Relaxed structures: Mg2Cd2S3Se

Biaxial strain was applied to Mg2Cd2S3Se in the (010) plane. Positive strain is tensile. Indices refer to the conventional cell of the ordered crystal (Cmmm). On the tetragonal axes of the simpler crystal in which S and Se aren't told apart, (010) is of the type {001}. The atoms and the rest of the lattice relaxed, so that the only stress is the imposed one.

Mg2Cd2S3Se (Cmmm), relaxed in PBEsol+D3(BJ) (SIESTA):
{"group": "Cmmm", "cell": {"a": 7.517, "b": 10.665, "c": 3.76}, "sites": [["Cd", "4i", 0, 0.2465, 0], ["Mg", "4h", 0.2427, 0, 0.5], ["S", "2a", 0, 0, 0], ["S", "4f", 0.25, 0.25, 0.5], ["Se", "2b", 0, 0.5, 0]]}

Mg2Cd2S3Se (Cmmm), -2% biaxial strain in the (010) plane, relaxed in PBE (VASP):
{"group": "Cmmm", "cell": {"a": 7.546, "b": 11.078, "c": 3.771}, "sites": [["Cd", "4i", 0, 0.248, 0], ["Mg", "4h", 0.2419, 0, 0.5], ["S", "2a", 0, 0, 0], ["S", "4f", 0.25, 0.25, 0.5], ["Se", "2b", 0, 0.5, 0]]}

Mg2Cd2S3Se (Cmmm), -2% biaxial strain in the (010) plane, relaxed in PBEsol+D3(BJ) (SIESTA):
{"group": "Cmmm", "cell": {"a": 7.367, "b": 10.77, "c": 3.685}, "sites": [["Cd", "4i", 0, 0.2467, 0], ["Mg", "4h", 0.2424, 0, 0.5], ["S", "2a", 0, 0, 0], ["S", "4f", 0.25, 0.25, 0.5], ["Se", "2b", 0, 0.5, 0]]}

Mg2Cd2S3Se (Cmmm), -1% biaxial strain in the (010) plane, relaxed in PBE (VASP):
{"group": "Cmmm", "cell": {"a": 7.623, "b": 10.991, "c": 3.81}, "sites": [["Cd", "4i", 0, 0.2477, 0], ["Mg", "4h", 0.2423, 0, 0.5], ["S", "2a", 0, 0, 0], ["S", "4f", 0.25, 0.25, 0.5], ["Se", "2b", 0, 0.5, 0]]}

Mg2Cd2S3Se (Cmmm), -1% biaxial strain in the (010) plane, relaxed in PBEsol+D3(BJ) (SIESTA):
{"group": "Cmmm", "cell": {"a": 7.442, "b": 10.718, "c": 3.722}, "sites": [["Cd", "4i", 0, 0.2466, 0], ["Mg", "4h", 0.2425, 0, 0.5], ["S", "2a", 0, 0, 0], ["S", "4f", 0.25, 0.25, 0.5], ["Se", "2b", 0, 0.5, 0]]}

Mg2Cd2S3Se (Cmmm), +1% biaxial strain in the (010) plane, relaxed in PBE (VASP):
{"group": "Cmmm", "cell": {"a": 7.777, "b": 10.832, "c": 3.886}, "sites": [["Cd", "4i", 0, 0.2471, 0], ["Mg", "4h", 0.2431, 0, 0.5], ["S", "2a", 0, 0, 0], ["S", "4f", 0.25, 0.25, 0.5], ["Se", "2b", 0, 0.5, 0]]}

Mg2Cd2S3Se (Cmmm), +1% biaxial strain in the (010) plane, relaxed in PBEsol+D3(BJ) (SIESTA):
{"group": "Cmmm", "cell": {"a": 7.592, "b": 10.611, "c": 3.797}, "sites": [["Cd", "4i", 0, 0.2463, 0], ["Mg", "4h", 0.243, 0, 0.5], ["S", "2a", 0, 0, 0], ["S", "4f", 0.25, 0.25, 0.5], ["Se", "2b", 0, 0.5, 0]]}

Mg2Cd2S3Se (Cmmm), +2% biaxial strain in the (010) plane, relaxed in PBE (VASP):
{"group": "Cmmm", "cell": {"a": 7.854, "b": 10.757, "c": 3.925}, "sites": [["Cd", "4i", 0, 0.2468, 0], ["Mg", "4h", 0.2435, 0, 0.5], ["S", "2a", 0, 0, 0], ["S", "4f", 0.25, 0.25, 0.5], ["Se", "2b", 0, 0.5, 0]]}

Mg2Cd2S3Se (Cmmm), +2% biaxial strain in the (010) plane, relaxed in PBEsol+D3(BJ) (SIESTA):
{"group": "Cmmm", "cell": {"a": 7.668, "b": 10.561, "c": 3.835}, "sites": [["Cd", "4i", 0, 0.2462, 0], ["Mg", "4h", 0.2432, 0, 0.5], ["S", "2a", 0, 0, 0], ["S", "4f", 0.25, 0.25, 0.5], ["Se", "2b", 0, 0.5, 0]]}

Mg2Cd2S3Se (Cmmm), +2% biaxial strain in the (010) plane, other dimensions held, relaxed in PBE (VASP):
{"group": "Cmmm", "cell": {"a": 7.854, "b": 10.909, "c": 3.925}, "sites": [["Cd", "4i", 0, 0.2471, 0], ["Mg", "4h", 0.2432, 0, 0.5], ["S", "2a", 0, 0, 0], ["S", "4f", 0.25, 0.25, 0.5], ["Se", "2b", 0, 0.5, 0]]}

Mg2Cd2S3Se (Cmmm), +2% biaxial strain in the (010) plane, other dimensions held, relaxed in PBEsol+D3(BJ) (SIESTA):
{"group": "Cmmm", "cell": {"a": 7.668, "b": 10.664, "c": 3.835}, "sites": [["Cd", "4i", 0, 0.2464, 0], ["Mg", "4h", 0.2431, 0, 0.5], ["S", "2a", 0, 0, 0], ["S", "4f", 0.25, 0.25, 0.5], ["Se", "2b", 0, 0.5, 0]]}
